Relaxed structures: MoB2

The amount of Zr in MoB2 was varied, by putting it in place of one Mo atom in cells of 54, 24 and 12 atoms. In each cell the atoms and the lattice relaxed.

Zr substituting for Mo in MoB2 (P6/mmm), 5.56% Zr, relaxed in r2SCAN (our DFT code):
{"group": "R-3m", "cell": {"a": 9.09, "c": 19.962}, "sites": [["B", "18h", 0.1079, 0.554, 0.5823], ["B", "18h", 0.109, 0.5545, 0.7507], ["B", "18h", 0.1094, 0.5547, 0.0836], ["B", "18h", 0.1099, 0.2198, 0.7502], ["B", "18h", 0.1101, 0.2203, 0.2502], ["B", "18h", 0.111, 0.222, 0.5831], ["Mo", "3b", 0, 0, 0.5], ["Mo", "6c", 0, 0, 0.1636], ["Mo", "6c", 0, 0, 0.3392], ["Mo", "18f", 0, 0.3335, 0], ["Mo", "18g", 0, 0.3292, 0.5], ["Zr", "3a", 0, 0, 0]]}

Zr substituting for Mo in MoB2 (P6/mmm), 5.56% Zr, relaxed in PBEsol (our DFT code):
{"group": "R-3m", "cell": {"a": 9.085, "c": 19.712}, "sites": [["B", "18h", 0.1083, 0.5542, 0.5825], ["B", "18h", 0.1089, 0.5545, 0.7506], ["B", "18h", 0.1101, 0.2203, 0.7504], ["B", "18h", 0.1103, 0.5551, 0.0835], ["B", "18h", 0.1105, 0.221, 0.25], ["B", "18h", 0.1108, 0.2216, 0.5832], ["Mo", "3b", 0, 0, 0.5], ["Mo", "6c", 0, 0, 0.1644], ["Mo", "6c", 0, 0, 0.3364], ["Mo", "18f", 0, 0.3342, 0], ["Mo", "18g", 0, 0.3309, 0.5], ["Zr", "3a", 0, 0, 0]]}

Zr substituting for Mo in MoB2 (P6/mmm), 5.56% Zr, relaxed in r2SCAN+D3(BJ) (our DFT code):
{"group": "R-3m", "cell": {"a": 9.059, "c": 19.849}, "sites": [["B", "18h", 0.108, 0.554, 0.5824], ["B", "18h", 0.109, 0.5545, 0.7507], ["B", "18h", 0.1096, 0.5548, 0.0836], ["B", "18h", 0.1099, 0.2199, 0.7503], ["B", "18h", 0.1102, 0.2204, 0.2501], ["B", "18h", 0.1109, 0.2219, 0.5832], ["Mo", "3b", 0, 0, 0.5], ["Mo", "6c", 0, 0, 0.1639], ["Mo", "6c", 0, 0, 0.3383], ["Mo", "18f", 0, 0.3338, 0], ["Mo", "18g", 0, 0.3297, 0.5], ["Zr", "3a", 0, 0, 0]]}

Zr substituting for Mo in MoB2 (P6/mmm), 5.56% Zr, relaxed in HSE06 (our DFT code):
{"group": "R-3m", "cell": {"a": 9.074, "c": 19.748}, "sites": [["B", "18h", 0.1077, 0.5538, 0.5821], ["B", "18h", 0.1088, 0.5544, 0.0836], ["B", "18h", 0.1091, 0.5545, 0.7508], ["B", "18h", 0.1096, 0.2193, 0.7501], ["B", "18h", 0.1098, 0.2196, 0.2503], ["B", "18h", 0.1111, 0.2222, 0.5832], ["Mo", "3b", 0, 0, 0.5], ["Mo", "6c", 0, 0, 0.1628], ["Mo", "6c", 0, 0, 0.3412], ["Mo", "18f", 0, 0.3316, 0], ["Mo", "18g", 0, 0.3278, 0.5], ["Zr", "3a", 0, 0, 0]]}

Zr substituting for Mo in MoB2 (P6/mmm), 12.5% Zr, relaxed in r2SCAN (our DFT code):
{"group": "P6/mmm", "cell": {"a": 6.07, "c": 6.698}, "sites": [["B", "4h", "1/3", "2/3", 0.2521], ["B", "12o", 0.168, 0.3361, 0.253], ["Mo", "1b", 0, 0, 0.5], ["Mo", "3f", 0, 0.5, 0], ["Mo", "3g", 0, 0.5, 0.5], ["Zr", "1a", 0, 0, 0]]}

Zr substituting for Mo in MoB2 (P6/mmm), 12.5% Zr, relaxed in PBEsol (our DFT code):
{"group": "P6/mmm", "cell": {"a": 6.072, "c": 6.599}, "sites": [["B", "4h", "1/3", "2/3", 0.2522], ["B", "12o", 0.168, 0.336, 0.2529], ["Mo", "1b", 0, 0, 0.5], ["Mo", "3f", 0, 0.5, 0], ["Mo", "3g", 0, 0.5, 0.5], ["Zr", "1a", 0, 0, 0]]}

Zr substituting for Mo in MoB2 (P6/mmm), 12.5% Zr, relaxed in r2SCAN+D3(BJ) (our DFT code):
{"group": "P6/mmm", "cell": {"a": 6.051, "c": 6.659}, "sites": [["B", "4h", "1/3", "2/3", 0.2521], ["B", "12o", 0.168, 0.336, 0.253], ["Mo", "1b", 0, 0, 0.5], ["Mo", "3f", 0, 0.5, 0], ["Mo", "3g", 0, 0.5, 0.5], ["Zr", "1a", 0, 0, 0]]}

Zr substituting for Mo in MoB2 (P6/mmm), 12.5% Zr, relaxed in HSE06 (our DFT code):
{"group": "P6/mmm", "cell": {"a": 6.049, "c": 6.645}, "sites": [["B", "4h", "1/3", "2/3", 0.252], ["B", "12o", 0.168, 0.3361, 0.2531], ["Mo", "1b", 0, 0, 0.5], ["Mo", "3f", 0, 0.5, 0], ["Mo", "3g", 0, 0.5, 0.5], ["Zr", "1a", 0, 0, 0]]}

Zr substituting for Mo in MoB2 (P6/mmm), 25% Zr, relaxed in r2SCAN (our DFT code):
{"group": "Fmmm", "cell": {"a": 6.099, "b": 6.763, "c": 10.57}, "sites": [["B", "16j", 0.25, 0.25, 0.0851], ["B", "16m", 0, 0.2491, 0.3319], ["Mo", "4b", 0, 0, 0.5], ["Mo", "8d", 0.25, 0, 0.25], ["Zr", "4a", 0, 0, 0]]}

Zr substituting for Mo in MoB2 (P6/mmm), 25% Zr, relaxed in PBEsol (our DFT code):
{"group": "Fmmm", "cell": {"a": 6.099, "b": 6.662, "c": 10.568}, "sites": [["B", "16j", 0.25, 0.25, 0.085], ["B", "16m", 0, 0.2492, 0.332], ["Mo", "4b", 0, 0, 0.5], ["Mo", "8d", 0.25, 0, 0.25], ["Zr", "4a", 0, 0, 0]]}

Zr substituting for Mo in MoB2 (P6/mmm), 25% Zr, relaxed in LDA (GPAW):
{"group": "Fmmm", "cell": {"a": 6.052, "b": 6.617, "c": 10.486}, "sites": [["B", "16j", 0.25, 0.25, 0.085], ["B", "16m", 0, 0.2493, 0.332], ["Mo", "4b", 0, 0, 0.5], ["Mo", "8d", 0.25, 0, 0.25], ["Zr", "4a", 0, 0, 0]]}

Zr substituting for Mo in MoB2 (P6/mmm), 25% Zr, relaxed in r2SCAN+D3(BJ) (our DFT code):
{"group": "Fmmm", "cell": {"a": 6.078, "b": 6.728, "c": 10.532}, "sites": [["B", "16j", 0.25, 0.25, 0.0851], ["B", "16m", 0, 0.249, 0.3319], ["Mo", "4b", 0, 0, 0.5], ["Mo", "8d", 0.25, 0, 0.25], ["Zr", "4a", 0, 0, 0]]}

Zr substituting for Mo in MoB2 (P6/mmm), 25% Zr, relaxed in HSE06 (our DFT code):
{"group": "Fmmm", "cell": {"a": 6.073, "b": 6.725, "c": 10.528}, "sites": [["B", "16j", 0.25, 0.25, 0.0852], ["B", "16m", 0, 0.249, 0.3318], ["Mo", "4b", 0, 0, 0.5], ["Mo", "8d", 0.25, 0, 0.25], ["Zr", "4a", 0, 0, 0]]}
